Relaxed structures: Y4C3

In Y4C3 at 1.5 GPa, every C atom was replaced by Si or Ge. Each began in the structure of Y4C3, and the atoms and the lattice relaxed at 1.5 GPa within its symmetry.

Y4C3 (I-43d), at 1.5 GPa, relaxed in r2SCAN (VASP):
{"group": "I-43d", "cell": {"a": 7.832}, "sites": [["C", "12b", 0, 0.25, 0.875], ["Y", "16c", 0.0464, 0.4536, 0.5464]]}

Y4C3 (I-43d), at 1.5 GPa, relaxed in LDA (GPAW):
{"group": "I-43d", "cell": {"a": 7.651}, "sites": [["C", "12b", 0, 0.25, 0.875], ["Y", "16c", 0.0503, 0.4497, 0.5503]]}

Y4Si3 (I-43d), at 1.5 GPa, relaxed in r2SCAN (VASP):
{"group": "I-43d", "cell": {"a": 8.737}, "sites": [["Si", "12b", 0, 0.25, 0.875], ["Y", "16c", 0.0664, 0.4336, 0.5664]]}

Y4Si3 (I-43d), at 1.5 GPa, relaxed in PBEsol (VASP):
{"group": "I-43d", "cell": {"a": 8.621}, "sites": [["Si", "12b", 0, 0.25, 0.875], ["Y", "16c", 0.0677, 0.4323, 0.5677]]}

Y4Ge3 (I-43d), at 1.5 GPa, relaxed in r2SCAN (VASP):
{"group": "I-43d", "cell": {"a": 8.787}, "sites": [["Ge", "12b", 0, 0.25, 0.875], ["Y", "16c", 0.0655, 0.4345, 0.5655]]}

Y4Ge3 (I-43d), at 1.5 GPa, relaxed in PBEsol (VASP):
{"group": "I-43d", "cell": {"a": 8.681}, "sites": [["Ge", "12b", 0, 0.25, 0.875], ["Y", "16c", 0.0668, 0.4332, 0.5668]]}

Y4Ge3 (I-43d), at 1.5 GPa, relaxed in LDA (GPAW):
{"group": "I-43d", "cell": {"a": 8.593}, "sites": [["Ge", "12b", 0, 0.25, 0.875], ["Y", "16c", 0.0672, 0.4328, 0.5672]]}
